Relaxed structures: Bi2Te2S

Sheets with different numbers of (0001) layers were taken from layered Bi2Te2S, stacked as in the bulk. Each sheet stands free in vacuum, and its atoms and in-plane lattice relaxed.

A sheet of Bi2Te2S (R-3m), 1 layer, relaxed in PBE+D3(BJ) (VASP):
5
Lattice="4.2254 0 0 -2.1127 3.6593 0 0 0 20.0076" pbc="T T F"
Te 2.113 1.22 6.469
Bi 0 2.44 8.27
S 0 0 10.004
Bi 2.113 1.22 11.737
Te 0 2.44 13.539

A sheet of Bi2Te2S (R-3m), 2 layers, relaxed in PBE+D3(BJ) (VASP):
10
Lattice="4.2347 0 0 -2.1173 3.6673 0 0 0 29.7788" pbc="T T F"
Te 2.117 1.222 6.443
Bi 0 2.445 8.238
S 0 0 9.967
Bi 2.117 1.222 11.689
Te 0 2.445 13.492
Te 0 0 16.287
Bi 2.117 1.222 18.09
S 0 2.445 19.812
Bi 0 0 21.541
Te 2.117 1.222 23.336
